Relaxed structures: WZnAl2

Hydrostatic pressure was applied to WZnAl2. The atoms and the lattice relaxed at each pressure.

WZnAl2 (I-4m2), relaxed in rMS-RPBEl (VASP):
{"group": "I-4m2", "cell": {"a": 3.716, "c": 8.48}, "sites": [["Al", "2b", 0, 0, 0.5], ["Al", "2c", 0, 0.5, 0.25], ["W", "2a", 0, 0, 0], ["Zn", "2d", 0, 0.5, 0.75]]}

WZnAl2 (I-4m2), relaxed in MS2 (GPAW):
{"group": "I-4m2", "cell": {"a": 3.696, "c": 8.436}, "sites": [["Al", "2b", 0, 0, 0.5], ["Al", "2c", 0, 0.5, 0.25], ["W", "2a", 0, 0, 0], ["Zn", "2d", 0, 0.5, 0.75]]}

WZnAl2 (I-4m2), relaxed in HISS (our DFT code):
{"group": "I-4m2", "cell": {"a": 3.692, "c": 8.464}, "sites": [["Al", "2b", 0, 0, 0.5], ["Al", "2c", 0, 0.5, 0.25], ["W", "2a", 0, 0, 0], ["Zn", "2d", 0, 0.5, 0.75]]}

WZnAl2 (I-4m2), at 5 GPa, relaxed in r2SCAN (our DFT code):
{"group": "I-4m2", "cell": {"a": 3.668, "c": 8.37}, "sites": [["Al", "2b", 0, 0, 0.5], ["Al", "2c", 0, 0.5, 0.25], ["W", "2a", 0, 0, 0], ["Zn", "2d", 0, 0.5, 0.75]]}

WZnAl2 (I-4m2), at 5 GPa, relaxed in PBEsol (VASP):
{"group": "I-4m2", "cell": {"a": 3.66, "c": 8.362}, "sites": [["Al", "2b", 0, 0, 0.5], ["Al", "2c", 0, 0.5, 0.25], ["W", "2a", 0, 0, 0], ["Zn", "2d", 0, 0.5, 0.75]]}

WZnAl2 (I-4m2), at 5 GPa, relaxed in rMS-RPBEl (VASP):
{"group": "I-4m2", "cell": {"a": 3.678, "c": 8.394}, "sites": [["Al", "2b", 0, 0, 0.5], ["Al", "2c", 0, 0.5, 0.25], ["W", "2a", 0, 0, 0], ["Zn", "2d", 0, 0.5, 0.75]]}

WZnAl2 (I-4m2), at 5 GPa, relaxed in MS2 (GPAW):
{"group": "I-4m2", "cell": {"a": 3.661, "c": 8.349}, "sites": [["Al", "2b", 0, 0, 0.5], ["Al", "2c", 0, 0.5, 0.25], ["W", "2a", 0, 0, 0], ["Zn", "2d", 0, 0.5, 0.75]]}

WZnAl2 (I-4m2), at 5 GPa, relaxed in HSE06 (our DFT code):
{"group": "I-4m2", "cell": {"a": 3.669, "c": 8.411}, "sites": [["Al", "2b", 0, 0, 0.5], ["Al", "2c", 0, 0.5, 0.25], ["W", "2a", 0, 0, 0], ["Zn", "2d", 0, 0.5, 0.75]]}

WZnAl2 (I-4m2), at 5 GPa, relaxed in HISS (our DFT code):
{"group": "I-4m2", "cell": {"a": 3.658, "c": 8.38}, "sites": [["Al", "2b", 0, 0, 0.5], ["Al", "2c", 0, 0.5, 0.25], ["W", "2a", 0, 0, 0], ["Zn", "2d", 0, 0.5, 0.75]]}

WZnAl2 (I-4m2), at 10 GPa, relaxed in r2SCAN (our DFT code):
{"group": "I-4m2", "cell": {"a": 3.637, "c": 8.294}, "sites": [["Al", "2b", 0, 0, 0.5], ["Al", "2c", 0, 0.5, 0.25], ["W", "2a", 0, 0, 0], ["Zn", "2d", 0, 0.5, 0.75]]}

WZnAl2 (I-4m2), at 10 GPa, relaxed in PBEsol (VASP):
{"group": "I-4m2", "cell": {"a": 3.629, "c": 8.284}, "sites": [["Al", "2b", 0, 0, 0.5], ["Al", "2c", 0, 0.5, 0.25], ["W", "2a", 0, 0, 0], ["Zn", "2d", 0, 0.5, 0.75]]}

WZnAl2 (I-4m2), at 10 GPa, relaxed in rMS-RPBEl (VASP):
{"group": "I-4m2", "cell": {"a": 3.646, "c": 8.317}, "sites": [["Al", "2b", 0, 0, 0.5], ["Al", "2c", 0, 0.5, 0.25], ["W", "2a", 0, 0, 0], ["Zn", "2d", 0, 0.5, 0.75]]}

WZnAl2 (I-4m2), at 10 GPa, relaxed in MS2 (GPAW):
{"group": "I-4m2", "cell": {"a": 3.63, "c": 8.273}, "sites": [["Al", "2b", 0, 0, 0.5], ["Al", "2c", 0, 0.5, 0.25], ["W", "2a", 0, 0, 0], ["Zn", "2d", 0, 0.5, 0.75]]}

WZnAl2 (I-4m2), at 10 GPa, relaxed in HSE06 (our DFT code):
{"group": "I-4m2", "cell": {"a": 3.638, "c": 8.333}, "sites": [["Al", "2b", 0, 0, 0.5], ["Al", "2c", 0, 0.5, 0.25], ["W", "2a", 0, 0, 0], ["Zn", "2d", 0, 0.5, 0.75]]}

WZnAl2 (I-4m2), at 10 GPa, relaxed in HISS (our DFT code):
{"group": "I-4m2", "cell": {"a": 3.628, "c": 8.306}, "sites": [["Al", "2b", 0, 0, 0.5], ["Al", "2c", 0, 0.5, 0.25], ["W", "2a", 0, 0, 0], ["Zn", "2d", 0, 0.5, 0.75]]}

WZnAl2 (I-4m2), at 15 GPa, relaxed in r2SCAN (our DFT code):
{"group": "I-4m2", "cell": {"a": 3.609, "c": 8.226}, "sites": [["Al", "2b", 0, 0, 0.5], ["Al", "2c", 0, 0.5, 0.25], ["W", "2a", 0, 0, 0], ["Zn", "2d", 0, 0.5, 0.75]]}

WZnAl2 (I-4m2), at 15 GPa, relaxed in PBEsol (VASP):
{"group": "I-4m2", "cell": {"a": 3.601, "c": 8.215}, "sites": [["Al", "2b", 0, 0, 0.5], ["Al", "2c", 0, 0.5, 0.25], ["W", "2a", 0, 0, 0], ["Zn", "2d", 0, 0.5, 0.75]]}

WZnAl2 (I-4m2), at 15 GPa, relaxed in LDA+SOC (our DFT code):
{"group": "I-4m2", "cell": {"a": 3.572, "c": 8.149}, "sites": [["Al", "2b", 0, 0, 0.5], ["Al", "2c", 0, 0.5, 0.25], ["W", "2a", 0, 0, 0], ["Zn", "2d", 0, 0.5, 0.75]]}

WZnAl2 (I-4m2), at 15 GPa, relaxed in rMS-RPBEl (VASP):
{"group": "I-4m2", "cell": {"a": 3.618, "c": 8.245}, "sites": [["Al", "2b", 0, 0, 0.5], ["Al", "2c", 0, 0.5, 0.25], ["W", "2a", 0, 0, 0], ["Zn", "2d", 0, 0.5, 0.75]]}

WZnAl2 (I-4m2), at 15 GPa, relaxed in MS2 (GPAW):
{"group": "I-4m2", "cell": {"a": 3.603, "c": 8.204}, "sites": [["Al", "2b", 0, 0, 0.5], ["Al", "2c", 0, 0.5, 0.25], ["W", "2a", 0, 0, 0], ["Zn", "2d", 0, 0.5, 0.75]]}

WZnAl2 (I-4m2), at 15 GPa, relaxed in HSE06 (our DFT code):
{"group": "I-4m2", "cell": {"a": 3.61, "c": 8.263}, "sites": [["Al", "2b", 0, 0, 0.5], ["Al", "2c", 0, 0.5, 0.25], ["W", "2a", 0, 0, 0], ["Zn", "2d", 0, 0.5, 0.75]]}

WZnAl2 (I-4m2), at 15 GPa, relaxed in HISS (our DFT code):
{"group": "I-4m2", "cell": {"a": 3.6, "c": 8.24}, "sites": [["Al", "2b", 0, 0, 0.5], ["Al", "2c", 0, 0.5, 0.25], ["W", "2a", 0, 0, 0], ["Zn", "2d", 0, 0.5, 0.75]]}
